Relaxed structures: RuCo2NiSi8

In RuCo2NiSi8, a fraction x of the Co atoms was replaced by Pd. Every composition used one cell of 12 atoms with 2 of these sites, and the atoms and the lattice relaxed.

RuCo2NiSi8 (Cm), unstable to distortion according to a learned potential, relaxed in PBEsol (VASP):
{"group": "Cm", "cell": {"a": 12.721, "b": 3.783, "c": 6.65, "beta": 99.49}, "sites": [["Co", "2a", 0.0003, 0, 0.9969], ["Co", "2a", 0.2525, 0, 0.7595], ["Ni", "2a", 0.2472, 0.5, 0.2482], ["Ru", "2a", 0.4998, 0, 0.4951], ["Si", "2a", 0.062, 0.5, 0.1725], ["Si", "2a", 0.0695, 0, 0.7017], ["Si", "2a", 0.1852, 0, 0.0605], ["Si", "2a", 0.1932, 0.5, 0.5717], ["Si", "2a", 0.307, 0, 0.4433], ["Si", "2a", 0.3151, 0.5, 0.937], ["Si", "2a", 0.4321, 0.5, 0.2937], ["Si", "2a", 0.4362, 0, 0.8198]]}

RuCo2NiSi8 (Cm), unstable to distortion according to a learned potential, relaxed in r2SCAN (GPAW):
{"group": "Cm", "cell": {"a": 12.758, "b": 3.792, "c": 6.672, "beta": 99.27}, "sites": [["Co", "2a", 0.0003, 0, 0.9975], ["Co", "2a", 0.2528, 0, 0.759], ["Ni", "2a", 0.2468, 0.5, 0.2477], ["Ru", "2a", 0.4999, 0, 0.4953], ["Si", "2a", 0.0617, 0.5, 0.1724], ["Si", "2a", 0.0699, 0, 0.7022], ["Si", "2a", 0.185, 0, 0.0602], ["Si", "2a", 0.1932, 0.5, 0.5719], ["Si", "2a", 0.307, 0, 0.4423], ["Si", "2a", 0.3152, 0.5, 0.9368], ["Si", "2a", 0.4316, 0.5, 0.2942], ["Si", "2a", 0.4364, 0, 0.8204]]}

RuCo2NiSi8 (Cm), unstable to distortion according to a learned potential, relaxed in PBE (SIESTA):
{"group": "Cm", "cell": {"a": 12.883, "b": 3.829, "c": 6.744, "beta": 99.22}, "sites": [["Co", "2a", 0.0001, 0, 0.9958], ["Co", "2a", 0.2529, 0, 0.7611], ["Ni", "2a", 0.2466, 0.5, 0.2492], ["Ru", "2a", 0.0002, 0.5, 0.4939], ["Si", "2a", 0.0615, 0.5, 0.1705], ["Si", "2a", 0.0699, 0, 0.7012], ["Si", "2a", 0.1848, 0, 0.0609], ["Si", "2a", 0.1935, 0.5, 0.5734], ["Si", "2a", 0.3072, 0, 0.4439], ["Si", "2a", 0.3153, 0.5, 0.9379], ["Si", "2a", 0.4317, 0.5, 0.2931], ["Si", "2a", 0.4364, 0, 0.8191]]}

RuCoPdNiSi8 (Cm), relaxed in r2SCAN (GPAW):
{"group": "Cm", "cell": {"a": 13.222, "b": 3.873, "c": 6.691, "beta": 99.71}, "sites": [["Co", "2a", 0.2498, 0.5, 0.2452], ["Ni", "2a", 0.2504, 0, 0.7505], ["Pd", "2a", 0.4992, 0.5, 0.0019], ["Ru", "2a", 0.0007, 0.5, 0.5031], ["Si", "2a", 0.074, 0, 0.6861], ["Si", "2a", 0.0746, 0.5, 0.197], ["Si", "2a", 0.1908, 0.5, 0.5572], ["Si", "2a", 0.192, 0, 0.0664], ["Si", "2a", 0.3075, 0.5, 0.9371], ["Si", "2a", 0.3096, 0, 0.4309], ["Si", "2a", 0.4249, 0.5, 0.3187], ["Si", "2a", 0.4265, 0, 0.8059]]}

RuCoPdNiSi8 (Cm), relaxed in PBE (SIESTA):
{"group": "Cm", "cell": {"a": 13.381, "b": 3.915, "c": 6.757, "beta": 99.72}, "sites": [["Co", "2a", 0.2499, 0.5, 0.245], ["Ni", "2a", 0.2503, 0, 0.7498], ["Pd", "2a", 0.4992, 0.5, 0.0028], ["Ru", "2a", 0.0007, 0.5, 0.5031], ["Si", "2a", 0.0739, 0, 0.6864], ["Si", "2a", 0.0748, 0.5, 0.1974], ["Si", "2a", 0.1908, 0.5, 0.5569], ["Si", "2a", 0.192, 0, 0.0661], ["Si", "2a", 0.3075, 0.5, 0.9368], ["Si", "2a", 0.3096, 0, 0.4304], ["Si", "2a", 0.4248, 0.5, 0.3193], ["Si", "2a", 0.4266, 0, 0.806]]}

RuPd2NiSi8 (Cm), relaxed in PBEsol (VASP):
{"group": "Cm", "cell": {"a": 13.141, "b": 3.916, "c": 6.969, "beta": 98.76}, "sites": [["Ni", "2a", 0.2488, 0.5, 0.2546], ["Pd", "2a", 0.0045, 0, 0.998], ["Pd", "2a", 0.2507, 0, 0.7606], ["Ru", "2a", 0.4963, 0, 0.4863], ["Si", "2a", 0.0589, 0, 0.6727], ["Si", "2a", 0.0688, 0.5, 0.1919], ["Si", "2a", 0.1845, 0.5, 0.5519], ["Si", "2a", 0.1922, 0, 0.0833], ["Si", "2a", 0.3097, 0, 0.4317], ["Si", "2a", 0.3141, 0.5, 0.9594], ["Si", "2a", 0.43, 0.5, 0.3082], ["Si", "2a", 0.4415, 0, 0.8015]]}

RuPd2NiSi8 (Cm), relaxed in PBE (SIESTA):
{"group": "Cm", "cell": {"a": 13.329, "b": 3.954, "c": 7.098, "beta": 98.17}, "sites": [["Ni", "2a", 0.2491, 0.5, 0.2566], ["Pd", "2a", 0.0057, 0, 0.9967], ["Pd", "2a", 0.25, 0, 0.7621], ["Ru", "2a", 0.4955, 0, 0.484], ["Si", "2a", 0.0584, 0, 0.6703], ["Si", "2a", 0.0698, 0.5, 0.1919], ["Si", "2a", 0.1835, 0.5, 0.5517], ["Si", "2a", 0.1932, 0, 0.0864], ["Si", "2a", 0.3093, 0, 0.4324], ["Si", "2a", 0.3148, 0.5, 0.9614], ["Si", "2a", 0.4295, 0.5, 0.3066], ["Si", "2a", 0.4412, 0, 0.7999]]}
